Tetragonal YFe4B4 from first principles

The starting structure is that of CeOs4B4 (P42/n), with Os replaced by Fe, and Ce replaced by Y.

VASP relaxed the atoms and the lattice in PBE, with PBE PAW potentials (B, Fe_pv, Y_sv), a 520 eV cutoff, Gaussian smearing of 0.1 eV and 4×4×7 k-points along the computed cell's own vectors. The spins are collinear and spin–orbit coupling is left out, so no moment has an orbital part. An atom's moment is the part within a sphere round it, so the atoms' moments needn't add up to the cell's. In a test, a search of spin orders like the one below ended with antiparallel spins for three in four known antiferromagnets, and with parallel ones for seven in eight ferromagnets.

Computing times, on virtual CPUs of a shared Intel Xeon server
Method | k-points | Work | Runs | Total CPU time
PBE (VASP) | 4×4×7 | 1 cell of 18 atoms, relaxed | 4 | 87 min
A total includes any relaxation, mostly from another method's geometry, and further runs for band edges, spin states, other properties or references, whose cells and meshes can differ.

The PBE formation energy is against the pure elements, each relaxed by the same method, and has no fitted corrections. In a test on known compounds, such values lay typically 0.05 eV per atom from measured enthalpies, and over 0.18 in one case of ten. It doesn't show whether the crystal is stable against other compounds.

Property | Method and value
Net spin moment of the 18-atom cell | PBE gives 1.55 μB
Formation energy | PBE gives −0.489 eV/atom
Volume | PBE gives 10.22 Å³ per atom

In PBE the state given has parallel spins, and no gap or one of under 0.1 eV. Its spins started with sizes of 3 μB on Fe. The crystal was first relaxed from a start with parallel spins, and two other patterns of signs were then tried at that geometry. The first state is the one given. The nearest other had no atom with a moment of 0.1 μB or more, with a net moment of 0.00 μB for this cell, and lay 3 meV per atom of Fe above it. So small a difference leaves the true order open. The relaxation kept the symmetry of the atoms and their starting spins. Any distortions of under 0.02 Å were then averaged out.

The crystal is tetragonal, P42/n (No. 86, origin choice 1), with a = 6.943 Å, c = 3.816 Å. These and the sites are of the conventional cell, and the computed one has 18 atoms.

Element | Site | Position | Spin moment in PBE (μB)
B | 8g | 0.3329, 0.1989, 0.1067 | −0.01
Fe | 8g | 0.6145, 0.1321, 0.1095 | 0.22
Y | 2a | 0, 0, 0 | −0.03